Crystal record: Ca2LaCu4Ga2 (C2/m)

The starting structure is a calculated one from the Open Quantum Materials Database.

Our DFT code relaxed the cell in r2SCAN, with our DFT code's soft PAW datasets, plane waves to 500 eV, Gaussian smearing of 0.1 eV. That geometry also served for the hybrid HSE06 (our DFT code). A copy was also relaxed with PBEsol (our DFT code) and the machine-learned potential PET-OMat-S.

Computing times, on virtual CPUs of a shared AMD EPYC server
Method | k-points | One run
r2SCAN (our DFT code) | 8×8×4 | 2 min on 1 CPU
r2SCAN (GPAW) | 8×8×4 | not given
PBEsol (our DFT code) | 8×8×4 | 75 s on 1 CPU
r2SCAN+SOC (our DFT code) | 8×8×4 | 2.2 min on 2 CPUs
HSE06 (our DFT code) | 8×8×4 | 58 s on 8 CPUs
HSE12 (our DFT code) | 8×8×4 | 67 s on 8 CPUs
PET-OMat-S | n/a | under 1 s on 1 CPU
One run is the wall time to compute the 9-atom cell from scratch, at fixed geometry with those k-points, plus any analysis of its bands, orbitals and charges, which differs between methods.

HSE06 tends to make a metal's bands too wide and its moments too large, so a GGA is often nearer to measurement. The density of states is a broadened average over interpolated bands, and can be 20% or more from the value at the Fermi level itself.

Monoclinic, C2/m (No. 12), with a = 10.455 Å, b = 4.272 Å, c = 8.245 Å, β = 101.3°
Ca 4i (0.3738, 0, 0.613)
Cu 4i (0.0815, 0, 0.637), 4i (0.7397, 0, 0.087)
Ga 4i (0.3273, 0, 0.220)
La 2a (0, 0, 0)

Property | Method and value
Formation energy (eV/atom) | r2SCAN gives −0.320, PBEsol gives −0.295, PET-OMat-S gives −0.310
Volume per atom (Å³) | r2SCAN gives 20.06, PBEsol gives 19.50, PET-OMat-S gives 20.46
Bulk modulus (GPa) | PET-OMat-S gives 59
Density of states at E_F (states/eV per atom) | r2SCAN gives 0.56, HSE06 gives 0.44, PBEsol gives 0.62
Highest phonon at Γ (cm⁻¹) | PBEsol gives 233, PET-OMat-S gives 217

It has no band gap in r2SCAN. It has none in HSE06 or HSE12 either.

At 0 K, PBEsol finds no imaginary vibration at the zone centre.